Relaxed structures: MnZn5Te6

In MnZn5Te6, every Mn atom was replaced by Fe or Cu. Each began in the structure of MnZn5Te6, and the atoms and the lattice relaxed within its symmetry.

MnZn5Te6 (P3m1), spin-polarized, relaxed in PBE (VASP):
{"group": "P3m1", "cell": {"a": 4.381, "c": 21.642}, "sites": [["Mn", "1a", 0, 0, 0.5011], ["Te", "1a", 0, 0, 0.2897], ["Te", "1a", 0, 0, 0.6272], ["Te", "1a", 0, 0, 0.9587], ["Te", "1c", "2/3", "1/3", 0.1242], ["Te", "1c", "2/3", "1/3", 0.4549], ["Te", "1c", "2/3", "1/3", 0.7933], ["Zn", "1a", 0, 0, 0.1657], ["Zn", "1a", 0, 0, 0.8347], ["Zn", "1c", "2/3", "1/3", 0.0002], ["Zn", "1c", "2/3", "1/3", 0.3309], ["Zn", "1c", "2/3", "1/3", 0.6694]]}
